Cu2InGaSe3S (Cm)

This crystal was built from Cu2InGaS4 (I-42m) by replacing 75% of the S by Se in an ordered pattern.

We optimised the atoms and lattice with plane-wave r2SCAN, keeping the symmetry. For comparison we relaxed it with the hybrid HSE06 and PBEsol.

Computing times, on virtual CPUs of a shared Intel Xeon server
Method | k-points | One run
r2SCAN | 7×7×7 | 3.7 min on 2 CPUs
PBEsol | 7×7×7 | 4.4 min on 1 CPU
HSE06 | 3×3×3 | 2.6 min on 1 CPU
One run is the wall time to compute the 8-atom cell from scratch, at fixed geometry with those k-points, plus any analysis of its bands, orbitals and charges, which differs between methods. Semilocal runs correct the energies, forces and stresses of HSE06 for a coarse k-mesh, and a single run's time leaves them out.

The formation energy's elemental references include the S8 molecule. The HSE06 k-mesh is coarse, which can put its gap about 0.05 eV off.

The crystal is monoclinic (Cm). Its primitive cell in POSCAR format:
Cu2InGaSe3S
1.0
-2.8023 2.8023 5.5998
2.8164 -2.8164 5.6141
2.8189 2.833 -5.6069
S Se Cu Ga In
1 3 2 1 1
Direct
0.1322 0.6042 0
0.3971 0.3973 0.5287
0.5968 0.1272 0
0.8684 0.8686 0.4713
0.2423 0.7395 0.4708
0.7715 0.2688 0.5292
0.4905 0.5018 0
0.0011 0.9925 0

In has 1 S at 2.52 and 3 Se at 2.61 to 2.62 Å; Ga has 1 S at 2.32 and 3 Se at 2.43 to 2.44 Å; Cu has 1 S at 2.27 and 3 Se at 2.42 to 2.43 Å.

Property | r2SCAN | HSE06 | PBEsol
Band gap (eV) | 0.24 | 0.97 | 0.00
Formation energy (eV/atom) | −0.592 | −0.626 | −0.460
Volume per atom (Å³) | 22.26 | 22.58 | 21.85
Bulk modulus (GPa) | n/a | n/a | 71
Harmonic-mean electron mass (m_e) | n/a | 0.113 | n/a
Harmonic-mean hole mass (m_e) | n/a | 0.29 | n/a

The r2SCAN gap is so narrow that the bands may be crossed or inverted.

At 0 K, r2SCAN finds no imaginary vibration at the zone centre. Its r2SCAN energy of mixing from Cu2InGaS4 and Cu2InGaSe4 in the I-42m structure is +3 meV/atom.